Orthorhombic BaAg5Zn2 from first principles

The starting structure is a calculated one from the Alexandria database (agm003475940).

The geometry is from r2SCAN (our DFT code, 500 eV cutoff) under symmetry constraints. Values from PBEsol (our DFT code) and the machine-learned potential PET-OMAD-S follow a separate relaxation.

Computing times, on virtual CPUs of a shared Intel Xeon server
Method | k-points | One run
r2SCAN (our DFT code) | 10×10×10 | 2 min on 4 CPUs
r2SCAN (VASP) | 10×10×10 | not given
PBEsol (our DFT code) | 10×10×10 | 2.2 min on 2 CPUs
r2SCAN+rVV10 (our DFT code) | 10×10×10 | 98 s on 2 CPUs
HSE06 (our DFT code) | 10×10×10 | 2.1 min on 16 CPUs
PET-OMAD-S | n/a | under 1 s on 1 CPU
One run is the wall time to compute the 8-atom cell from scratch, at fixed geometry with those k-points, plus any analysis of its bands, orbitals and charges, which differs between methods.

The density of states is a broadened average over interpolated bands, and can be 20% or more from the value at the Fermi level itself.

The crystal is orthorhombic (Immm). Its primitive cell in extended XYZ format, in Å:
8
Lattice="-2.1505 3.8054 5.161 2.1505 -3.8054 5.161 2.1505 3.8054 -5.161" pbc="T T T"
Zn 2.151 0 2.6
Zn 0 3.805 2.561
Ag 0 3.805 0
Ag 0 1.406 3.622
Ag 2.151 2.399 1.539
Ag 2.151 2.399 -1.539
Ag 0 1.406 6.7
Ba 0 0 0

Formation energy (eV/atom): r2SCAN gives −0.085, PBEsol gives −0.079, PET-OMAD-S gives −0.075
Volume per atom (Å³): r2SCAN gives 21.12, PBEsol gives 20.21, PET-OMAD-S gives 20.18
Bulk modulus (GPa): PBEsol gives 67, PET-OMAD-S gives 65
Density of states at E_F (states/eV per atom): r2SCAN gives 0.40, PBEsol gives 0.43
Shear modulus (GPa): PBEsol gives 18, PET-OMAD-S gives 19
Debye temperature from elasticity (K): PBEsol gives 181, PET-OMAD-S gives 187
Highest phonon at Γ (cm⁻¹): PBEsol gives 203, PET-OMAD-S gives 205

It has no band gap in r2SCAN. It has none in HSE06 either.

At 0 K, PBEsol finds no imaginary vibration at the zone centre.